Computed properties of Ta2Rh3 (Fdd2)

The starting structure is a calculated one from the Alexandria database (agm003205101).

We optimised the atoms and lattice with plane-wave r2SCAN in our DFT code, keeping the symmetry. We then ran the hybrid HSE06 (our DFT code) on the result. For comparison we relaxed it with PBEsol (our DFT code) and the machine-learned potential PET-OMat-S.

Computing times, on virtual CPUs of a shared AMD EPYC server
Method | k-points | One run
r2SCAN (our DFT code) | 8×8×8 | 2.4 min on 1 CPU
r2SCAN (VASP) | 8×8×8 | not given
PBEsol (our DFT code) | 8×8×8 | 1.9 min on 1 CPU
r2SCAN+SOC (our DFT code) | 8×8×8 | 1.8 min on 6 CPUs
OFR2 (VASP) | 8×8×8 | not given
HSE06 (our DFT code) | 8×8×8 | 98 s on 16 CPUs
HSE12s (our DFT code) | 8×8×8 | 2 min on 16 CPUs
PET-OMat-S | n/a | under 1 s on 1 CPU
One run is the wall time to compute the 10-atom cell from scratch, at fixed geometry with those k-points, plus any analysis of its bands, orbitals and charges, which differs between methods.

HSE06 tends to make a metal's bands too wide and its moments too large, so a GGA is often nearer to measurement. The density of states is a broadened average over interpolated bands, and can be 20% or more from the value at the Fermi level itself.

{"space_group": "Fdd2 (No. 43)", "abc_angstrom": [9.435, 13.172, 4.959], "angles": [90, 90, 90], "sites": [["Rh", "8a", 0, 0, 0.9361], ["Rh", "16b", 0.1941, 0.1484, 0.7107], ["Ta", "16b", 0.2091, 0.0545, 0.2504]]}

Property | r2SCAN | HSE06 | PBEsol | PET-OMat-S
Formation energy (eV/atom) | −0.514 | n/a | −0.482 | −0.472
Volume per atom (Å³) | 15.41 | n/a | 15.18 | 15.72
Bulk modulus (GPa) | n/a | n/a | 262 | 231
Density of states at E_F (states/eV per atom) | 0.64 | 0.48 | 0.70 | n/a
Shear modulus (GPa) | n/a | n/a | 83 | 64
Debye temperature from elasticity (K) | n/a | n/a | 323 | 285
Highest phonon at Γ (cm⁻¹) | n/a | n/a | 252 | 240

It has no band gap in r2SCAN, and the states at the Fermi level are mainly Ta d and Rh d. It has none in HSE06 or HSE12s either.

At 0 K, PBEsol finds no imaginary vibration at the zone centre.